Relaxed structures: BaIrO3

In BaIrO3, every Ir atom was replaced by Ti, Rh or Pt. Each began in the structure of BaIrO3, and the atoms and the lattice relaxed within its symmetry.

BaIrO3 (P63/mmc), unstable to distortion according to a learned potential, relaxed in r2SCAN (our DFT code):
{"group": "P6_3/mmc", "cell": {"a": 5.766, "c": 5.071}, "sites": [["Ba", "2c", "1/3", "2/3", 0.25], ["Ir", "2a", 0, 0, 0], ["O", "6h", 0.1582, 0.3165, 0.75]]}

BaIrO3 (P63/mmc), unstable to distortion according to a learned potential, relaxed in PBEsol (GPAW):
{"group": "P6_3/mmc", "cell": {"a": 5.712, "c": 5.08}, "sites": [["Ba", "2c", "1/3", "2/3", 0.25], ["Ir", "2a", 0, 0, 0], ["O", "6h", 0.1588, 0.3176, 0.75]]}

BaIrO3 (P63/mmc), unstable to distortion according to a learned potential, relaxed in LDA+SOC (our DFT code):
{"group": "P6_3/mmc", "cell": {"a": 5.617, "c": 5.075}, "sites": [["Ba", "2c", "1/3", "2/3", 0.25], ["Ir", "2a", 0, 0, 0], ["O", "6h", 0.1597, 0.3195, 0.75]]}

BaIrO3 (P63/mmc), unstable to distortion according to a learned potential, relaxed in r2SCAN+rVV10 (VASP):
{"group": "P6_3/mmc", "cell": {"a": 5.731, "c": 5.072}, "sites": [["Ba", "2c", "1/3", "2/3", 0.25], ["Ir", "2a", 0, 0, 0], ["O", "6h", 0.1605, 0.3211, 0.75]]}

BaIrO3 (P63/mmc), unstable to distortion according to a learned potential, relaxed in OFR2 (VASP):
{"group": "P6_3/mmc", "cell": {"a": 5.701, "c": 5.09}, "sites": [["Ba", "2c", "1/3", "2/3", 0.25], ["Ir", "2a", 0, 0, 0], ["O", "6h", 0.1611, 0.3222, 0.75]]}

BaIrO3 (P63/mmc), unstable to distortion according to a learned potential, relaxed in HSE06 (our DFT code):
{"group": "P6_3/mmc", "cell": {"a": 5.773, "c": 5.046}, "sites": [["Ba", "2c", "1/3", "2/3", 0.25], ["Ir", "2a", 0, 0, 0], ["O", "6h", 0.1568, 0.3136, 0.75]]}

BaTiO3 (P63/mmc), unstable to distortion according to a learned potential, relaxed in LDA+SOC (our DFT code):
{"group": "P6_3/mmc", "cell": {"a": 5.648, "c": 4.977}, "sites": [["Ba", "2c", "1/3", "2/3", 0.25], ["O", "6h", 0.1527, 0.3054, 0.75], ["Ti", "2a", 0, 0, 0]]}

BaTiO3 (P63/mmc), unstable to distortion according to a learned potential, relaxed in OFR2 (VASP):
{"group": "P6_3/mmc", "cell": {"a": 5.73, "c": 5.039}, "sites": [["Ba", "2c", "1/3", "2/3", 0.25], ["O", "6h", 0.1519, 0.3038, 0.75], ["Ti", "2a", 0, 0, 0]]}

BaTiO3 (P63/mmc), unstable to distortion according to a learned potential, relaxed in HSE06 (our DFT code):
{"group": "P6_3/mmc", "cell": {"a": 5.791, "c": 5.058}, "sites": [["Ba", "2c", "1/3", "2/3", 0.25], ["O", "6h", 0.1487, 0.2973, 0.75], ["Ti", "2a", 0, 0, 0]]}

BaRhO3 (P63/mmc), unstable to distortion according to a learned potential, relaxed in PBEsol (GPAW):
{"group": "P6_3/mmc", "cell": {"a": 5.709, "c": 5.005}, "sites": [["Ba", "2c", "1/3", "2/3", 0.25], ["O", "6h", 0.1589, 0.3178, 0.75], ["Rh", "2a", 0, 0, 0]]}

BaRhO3 (P63/mmc), unstable to distortion according to a learned potential, relaxed in LDA+SOC (our DFT code):
{"group": "P6_3/mmc", "cell": {"a": 5.61, "c": 4.941}, "sites": [["Ba", "2c", "1/3", "2/3", 0.25], ["O", "6h", 0.1594, 0.3188, 0.75], ["Rh", "2a", 0, 0, 0]]}

BaRhO3 (P63/mmc), unstable to distortion according to a learned potential, relaxed in OFR2 (VASP):
{"group": "P6_3/mmc", "cell": {"a": 5.693, "c": 4.976}, "sites": [["Ba", "2c", "1/3", "2/3", 0.25], ["O", "6h", 0.1595, 0.319, 0.75], ["Rh", "2a", 0, 0, 0]]}

BaRhO3 (P63/mmc), unstable to distortion according to a learned potential, relaxed in HSE06 (our DFT code):
{"group": "P6_3/mmc", "cell": {"a": 5.782, "c": 4.913}, "sites": [["Ba", "2c", "1/3", "2/3", 0.25], ["O", "6h", 0.1563, 0.3127, 0.75], ["Rh", "2a", 0, 0, 0]]}

BaPtO3 (P63/mmc), unstable to distortion according to a learned potential, relaxed in r2SCAN (our DFT code):
{"group": "P6_3/mmc", "cell": {"a": 5.675, "c": 5.491}, "sites": [["Ba", "2c", "1/3", "2/3", 0.25], ["O", "6h", 0.1526, 0.3052, 0.75], ["Pt", "2a", 0, 0, 0]]}

BaPtO3 (P63/mmc), unstable to distortion according to a learned potential, relaxed in PBEsol (GPAW):
{"group": "P6_3/mmc", "cell": {"a": 5.63, "c": 5.501}, "sites": [["Ba", "2c", "1/3", "2/3", 0.25], ["O", "6h", 0.1529, 0.3058, 0.75], ["Pt", "2a", 0, 0, 0]]}

BaPtO3 (P63/mmc), unstable to distortion according to a learned potential, relaxed in LDA+SOC (our DFT code):
{"group": "P6_3/mmc", "cell": {"a": 5.54, "c": 5.453}, "sites": [["Ba", "2c", "1/3", "2/3", 0.25], ["O", "6h", 0.1544, 0.3088, 0.75], ["Pt", "2a", 0, 0, 0]]}

BaPtO3 (P63/mmc), unstable to distortion according to a learned potential, relaxed in r2SCAN+rVV10 (VASP):
{"group": "P6_3/mmc", "cell": {"a": 5.638, "c": 5.479}, "sites": [["Ba", "2c", "1/3", "2/3", 0.25], ["O", "6h", 0.1545, 0.3091, 0.75], ["Pt", "2a", 0, 0, 0]]}

BaPtO3 (P63/mmc), unstable to distortion according to a learned potential, relaxed in OFR2 (VASP):
{"group": "P6_3/mmc", "cell": {"a": 5.608, "c": 5.517}, "sites": [["Ba", "2c", "1/3", "2/3", 0.25], ["O", "6h", 0.1548, 0.3096, 0.75], ["Pt", "2a", 0, 0, 0]]}
